Relaxed structures: PtPd2NiSi4

Biaxial strain was applied to PtPd2NiSi4 in the (001) plane. Positive strain is tensile. Indices refer to the conventional cell of the ordered crystal (Pm). The atoms and the rest of the lattice relaxed, so that the only stress is the imposed one.

PtPd2NiSi4 (Pm), -1.5% biaxial strain in the (001) plane, relaxed in PBE (VASP):
{"group": "Pm", "cell": {"a": 5.436, "b": 3.451, "c": 6.085, "beta": 90.28}, "sites": [["Ni", "1a", 0.0059, 0, 0.8032], ["Pd", "1a", 0.5062, 0, 0.6948], ["Pd", "1b", 0.4983, 0.5, 0.3108], ["Pt", "1b", 0.9957, 0.5, 0.1855], ["Si", "1a", 0.1671, 0, 0.4357], ["Si", "1a", 0.686, 0, 0.0677], ["Si", "1b", 0.3068, 0.5, 0.9139], ["Si", "1b", 0.834, 0.5, 0.5883]]}

PtPd2NiSi4 (Pm), -0.75% biaxial strain in the (001) plane, relaxed in PBE (VASP):
{"group": "Pm", "cell": {"a": 5.478, "b": 3.477, "c": 6.034, "beta": 90.27}, "sites": [["Ni", "1a", 0.0053, 0, 0.8033], ["Pd", "1a", 0.5056, 0, 0.6949], ["Pd", "1b", 0.4987, 0.5, 0.3105], ["Pt", "1b", 0.9959, 0.5, 0.1852], ["Si", "1a", 0.1669, 0, 0.4344], ["Si", "1a", 0.687, 0, 0.0696], ["Si", "1b", 0.3067, 0.5, 0.9125], ["Si", "1b", 0.8338, 0.5, 0.5895]]}

PtPd2NiSi4 (Pm), +0.75% biaxial strain in the (001) plane, relaxed in PBE (VASP):
{"group": "Pm", "cell": {"a": 5.56, "b": 3.529, "c": 5.936, "beta": 90.27}, "sites": [["Ni", "1a", 0.0041, 0, 0.8037], ["Pd", "1a", 0.5044, 0, 0.6952], ["Pd", "1b", 0.4997, 0.5, 0.3101], ["Pt", "1b", 0.9964, 0.5, 0.1844], ["Si", "1a", 0.1665, 0, 0.4318], ["Si", "1a", 0.6891, 0, 0.0732], ["Si", "1b", 0.3063, 0.5, 0.9096], ["Si", "1b", 0.8336, 0.5, 0.5921]]}

PtPd2NiSi4 (Pm), +1.5% biaxial strain in the (001) plane, relaxed in PBE (VASP):
{"group": "Pm", "cell": {"a": 5.602, "b": 3.556, "c": 5.889, "beta": 90.28}, "sites": [["Ni", "1a", 0.0033, 0, 0.8038], ["Pd", "1a", 0.5036, 0, 0.6954], ["Pd", "1b", 0.5004, 0.5, 0.3098], ["Pt", "1b", 0.9968, 0.5, 0.184], ["Si", "1a", 0.1663, 0, 0.4304], ["Si", "1a", 0.6902, 0, 0.0751], ["Si", "1b", 0.306, 0.5, 0.9081], ["Si", "1b", 0.8334, 0.5, 0.5935]]}

PtPd2NiSi4 (Pm), +1.5% biaxial strain in the (001) plane, other dimensions held, relaxed in PBE (VASP):
{"group": "Pm", "cell": {"a": 5.602, "b": 3.556, "c": 5.984, "beta": 90.27}, "sites": [["Ni", "1a", 0.0026, 0, 0.802], ["Pd", "1a", 0.5023, 0, 0.6968], ["Pd", "1b", 0.5015, 0.5, 0.3095], ["Pt", "1b", 0.9979, 0.5, 0.1854], ["Si", "1a", 0.1674, 0, 0.4313], ["Si", "1a", 0.6913, 0, 0.0734], ["Si", "1b", 0.3049, 0.5, 0.91], ["Si", "1b", 0.832, 0.5, 0.5916]]}
